Relaxed structures: BaCuSn2

Films of BaCuSn2 with (001) faces were cut to different thicknesses. Each has the bulk's composition, and bare surfaces. The in-plane lattice was held at the bulk's, and all atoms relaxed.

BaCuSn2 (Cmcm), relaxed in r2SCAN (VASP):
{"group": "Cmcm", "cell": {"a": 4.817, "b": 19.539, "c": 4.653}, "sites": [["Ba", "4c", 0, 0.1086, 0.75], ["Cu", "4c", 0, 0.3211, 0.75], ["Sn", "4c", 0, 0.2504, 0.25], ["Sn", "4c", 0, 0.4571, 0.75]]}

BaCuSn2 (Cmcm), relaxed in vdW-DF-C09 (SIESTA):
{"group": "Cmcm", "cell": {"a": 4.759, "b": 19.397, "c": 4.654}, "sites": [["Ba", "4c", 0, 0.1097, 0.75], ["Cu", "4c", 0, 0.3217, 0.75], ["Sn", "4c", 0, 0.25, 0.25], ["Sn", "4c", 0, 0.4568, 0.75]]}

The (001) surface of BaCuSn2 (Cmcm), 4.6 Å film, relaxed in r2SCAN (VASP):
8
Lattice="10.062 -0.0037 0 -1.1516 4.678 0 0 0 15.3111" pbc="T T F"
Ba 2.035 0.501 6.294
Sn 4.32 3.544 6.502
Sn 8.688 2.139 6.556
Cu 6.227 1.533 6.87
Cu 2.683 3.141 8.441
Sn 4.59 1.13 8.809
Sn 0.222 2.535 8.755
Ba 6.875 4.173 9.017

The (001) surface of BaCuSn2 (Cmcm), 4.6 Å film, relaxed in PBEsol (GPAW):
8
Lattice="9.9184 0.0001 0 -1.1334 4.604 0 0 0 15.3111" pbc="T T F"
Ba 2.021 0.498 6.312
Sn 4.27 3.493 6.475
Sn 8.548 2.104 6.554
Cu 6.104 1.503 6.858
Cu 2.681 3.102 8.453
Sn 4.515 1.112 8.836
Sn 0.237 2.5 8.758
Ba 6.764 4.107 8.999

The (001) surface of BaCuSn2 (Cmcm), 4.6 Å film, relaxed in vdW-DF-C09 (SIESTA):
8
Lattice="9.9866 0.0077 0 -1.1377 4.6214 0 0 0 15.3111" pbc="T T F"
Ba 2.053 0.505 6.387
Sn 4.276 3.503 6.419
Sn 8.636 2.126 6.507
Cu 6.149 1.514 6.834
Cu 2.7 3.115 8.477
Sn 0.213 2.503 8.804
Sn 4.573 1.126 8.892
Ba 6.796 4.124 8.924

The (001) surface of BaCuSn2 (Cmcm), 6.9 Å film, relaxed in r2SCAN (VASP):
12
Lattice="10.062 -0.0037 0 -1.1516 4.678 0 0 0 17.6222" pbc="T T F"
Sn 8.727 2.148 6.284
Ba 1.959 0.482 6.379
Sn 4.312 3.542 6.653
Cu 6.236 1.535 6.861
Sn 4.518 1.112 8.811
Sn 0.062 2.496 8.811
Cu 2.617 3.125 8.811
Ba 6.963 4.195 8.811
Cu 6.236 1.535 10.761
Sn 4.312 3.542 10.969
Ba 1.959 0.482 11.243
Sn 8.727 2.148 11.338

The (001) surface of BaCuSn2 (Cmcm), 6.9 Å film, relaxed in PBEsol (GPAW):
12
Lattice="9.9184 0.0001 0 -1.1334 4.604 0 0 0 17.6222" pbc="T T F"
Sn 8.585 2.113 6.316
Ba 1.973 0.486 6.392
Sn 4.235 3.484 6.509
Cu 6.079 1.497 6.765
Sn 4.523 1.113 8.811
Sn 0.094 2.465 8.811
Cu 2.666 3.098 8.811
Ba 6.8 4.115 8.811
Cu 6.079 1.497 10.858
Sn 4.235 3.484 11.113
Ba 1.973 0.486 11.23
Sn 8.585 2.113 11.306

The (001) surface of BaCuSn2 (Cmcm), 6.9 Å film, relaxed in vdW-DF-C09 (SIESTA):
12
Lattice="9.9866 0.0077 0 -1.1377 4.6214 0 0 0 17.6222" pbc="T T F"
Sn 8.663 2.132 6.262
Sn 4.248 3.497 6.422
Ba 2.005 0.493 6.451
Cu 6.13 1.509 6.725
Sn 4.568 1.125 8.811
Sn 0.07 2.468 8.811
Cu 2.684 3.112 8.811
Ba 6.819 4.129 8.811
Cu 6.13 1.509 10.898
Ba 2.005 0.493 11.172
Sn 4.248 3.497 11.201
Sn 8.663 2.132 11.36

The (001) surface of BaCuSn2 (Cmcm), 9.2 Å film, relaxed in r2SCAN (VASP):
16
Lattice="10.062 -0.0037 0 -1.1516 4.678 0 0 0 19.9333" pbc="T T F"
Ba 2.121 0.522 6.305
Sn 8.765 2.158 6.29
Sn 4.275 3.533 6.528
Cu 6.273 1.544 6.726
Sn 0.172 2.523 8.679
Sn 4.735 1.166 8.767
Cu 2.805 3.171 8.819
Ba 6.929 4.186 8.87
Ba 1.981 0.488 11.064
Cu 6.106 1.503 11.114
Sn 4.175 3.509 11.166
Sn 8.738 2.151 11.254
Cu 2.637 3.13 13.207
Sn 4.636 1.141 13.406
Sn 0.145 2.516 13.644
Ba 6.79 4.152 13.628

The (001) surface of BaCuSn2 (Cmcm), 9.2 Å film, relaxed in PBEsol (GPAW):
16
Lattice="9.9184 0.0001 0 -1.1334 4.604 0 0 0 19.9333" pbc="T T F"
Sn 8.618 2.122 6.303
Ba 2.099 0.517 6.35
Sn 4.232 3.483 6.533
Cu 6.142 1.512 6.73
Sn 0.169 2.483 8.691
Sn 4.655 1.146 8.804
Cu 2.755 3.12 8.813
Ba 6.83 4.123 8.873
Ba 1.955 0.481 11.06
Cu 6.03 1.485 11.12
Sn 4.13 3.458 11.13
Sn 8.616 2.121 11.243
Cu 2.643 3.092 13.204
Sn 4.553 1.121 13.4
Sn 0.167 2.483 13.63
Ba 6.686 4.087 13.583

The (001) surface of BaCuSn2 (Cmcm), 9.2 Å film, relaxed in vdW-DF-C09 (SIESTA):
16
Lattice="9.9866 0.0077 0 -1.1377 4.6214 0 0 0 19.9333" pbc="T T F"
Sn 8.71 2.144 6.243
Ba 2.13 0.524 6.397
Sn 4.252 3.498 6.468
Cu 6.209 1.528 6.699
Sn 0.162 2.491 8.686
Sn 4.69 1.154 8.791
Cu 2.763 3.131 8.812
Ba 6.862 4.14 8.864
Ba 1.987 0.489 11.069
Cu 6.086 1.498 11.122
Sn 4.159 3.475 11.143
Sn 8.687 2.139 11.247
Cu 2.64 3.101 13.235
Sn 4.597 1.132 13.465
Ba 6.719 4.105 13.537
Sn 0.139 2.485 13.69
